Relaxed structures: ScNi4Cd

In ScNi4Cd, one Ni atom in 16 was replaced by Fe or Co. All runs used one cell of 24 atoms, in which the atoms and the lattice relaxed.

ScNi4Cd (F-43m), relaxed in r2SCAN (VASP):
{"group": "F-43m", "cell": {"a": 6.818}, "sites": [["Cd", "4c", 0.25, 0.25, 0.25], ["Ni", "16e", 0.1245, 0.1245, 0.6245], ["Sc", "4a", 0, 0, 0]]}

ScNi4Cd (F-43m), relaxed in PBEsol (VASP):
{"group": "F-43m", "cell": {"a": 6.782}, "sites": [["Cd", "4c", 0.25, 0.25, 0.25], ["Ni", "16e", 0.1246, 0.1246, 0.6246], ["Sc", "4a", 0, 0, 0]]}

ScNi4Cd (F-43m), relaxed in SOGGA (VASP):
{"group": "F-43m", "cell": {"a": 6.764}, "sites": [["Cd", "4c", 0.25, 0.25, 0.25], ["Ni", "16e", 0.1246, 0.1246, 0.6246], ["Sc", "4a", 0, 0, 0]]}

Fe substituting for Ni in ScNi4Cd (F-43m), 1 in 16, spin-polarized, relaxed in r2SCAN (VASP):
{"group": "R3m", "cell": {"a": 9.714, "c": 11.754}, "sites": [["Cd", "3a", 0, 0, 0.2497], ["Cd", "9b", 0.1683, 0.3367, 0.5833], ["Fe", "3a", 0, 0, 0.6255], ["Ni", "9b", 0.0847, 0.1693, 0.7884], ["Ni", "9b", 0.1669, 0.3337, 0.9578], ["Ni", "9b", 0.1682, 0.0841, 0.4618], ["Ni", "18c", 0.0842, 0.4169, 0.7918], ["Sc", "3a", 0, 0, 0.9995], ["Sc", "9b", 0.0071, 0.5036, 0.0001]]}

Fe substituting for Ni in ScNi4Cd (F-43m), 1 in 16, spin-polarized, relaxed in PBEsol (VASP):
{"group": "R3m", "cell": {"a": 9.634, "c": 11.705}, "sites": [["Cd", "3a", 0, 0, 0.25], ["Cd", "9b", 0.1677, 0.3355, 0.5833], ["Fe", "3a", 0, 0, 0.6253], ["Ni", "9b", 0.0841, 0.1683, 0.7886], ["Ni", "9b", 0.1668, 0.3336, 0.9579], ["Ni", "9b", 0.1675, 0.0838, 0.4615], ["Ni", "18c", 0.084, 0.4169, 0.7918], ["Sc", "3a", 0, 0, 0.9995], ["Sc", "9b", 0.0053, 0.5027, 0.0002]]}

Fe substituting for Ni in ScNi4Cd (F-43m), 1 in 16, spin-polarized, relaxed in SOGGA (VASP):
{"group": "R3m", "cell": {"a": 9.607, "c": 11.675}, "sites": [["Cd", "3a", 0, 0, 0.25], ["Cd", "9b", 0.1677, 0.3354, 0.5832], ["Fe", "3a", 0, 0, 0.6252], ["Ni", "9b", 0.0841, 0.1683, 0.7887], ["Ni", "9b", 0.1668, 0.3335, 0.9579], ["Ni", "9b", 0.1674, 0.0837, 0.4614], ["Ni", "18c", 0.084, 0.4168, 0.7918], ["Sc", "3a", 0, 0, 0.9995], ["Sc", "9b", 0.0052, 0.5026, 0.0002]]}

Co substituting for Ni in ScNi4Cd (F-43m), 1 in 16, spin-polarized, relaxed in r2SCAN (VASP):
{"group": "R3m", "cell": {"a": 9.681, "c": 11.784}, "sites": [["Cd", "3a", 0, 0, 0.2496], ["Cd", "9b", 0.1673, 0.3347, 0.5831], ["Co", "3a", 0, 0, 0.6275], ["Ni", "9b", 0.0839, 0.1679, 0.7905], ["Ni", "9b", 0.167, 0.0835, 0.4605], ["Ni", "9b", 0.1673, 0.3345, 0.9577], ["Ni", "18c", 0.0839, 0.4166, 0.7915], ["Sc", "3a", 0, 0, 0.9995], ["Sc", "9b", 0.0041, 0.502, 0.9996]]}

Co substituting for Ni in ScNi4Cd (F-43m), 1 in 16, spin-polarized, relaxed in PBEsol (VASP):
{"group": "R3m", "cell": {"a": 9.591, "c": 11.739}, "sites": [["Cd", "3a", 0, 0, 0.2505], ["Cd", "9b", 0.1668, 0.3335, 0.5833], ["Co", "3a", 0, 0, 0.6245], ["Ni", "9b", 0, 0.5, 0.6246], ["Ni", "9b", 0.0836, 0.1671, 0.7902], ["Ni", "9b", 0.1663, 0.0832, 0.4602], ["Ni", "18c", 0.0837, 0.4165, 0.7917], ["Sc", "3a", 0, 0, 0.9997], ["Sc", "9b", 0.0004, 0.5002, 0]]}

Co substituting for Ni in ScNi4Cd (F-43m), 1 in 16, spin-polarized, relaxed in SOGGA (VASP):
{"group": "R3m", "cell": {"a": 9.566, "c": 11.707}, "sites": [["Cd", "3a", 0, 0, 0.2505], ["Cd", "9b", 0.1668, 0.3335, 0.5833], ["Co", "3a", 0, 0, 0.6245], ["Ni", "9b", 0, 0.5, 0.6246], ["Ni", "9b", 0.0836, 0.1672, 0.7903], ["Ni", "9b", 0.1663, 0.0831, 0.4602], ["Ni", "18c", 0.0837, 0.4165, 0.7918], ["Sc", "3a", 0, 0, 0.9997], ["Sc", "9b", 0.0004, 0.5002, 0]]}
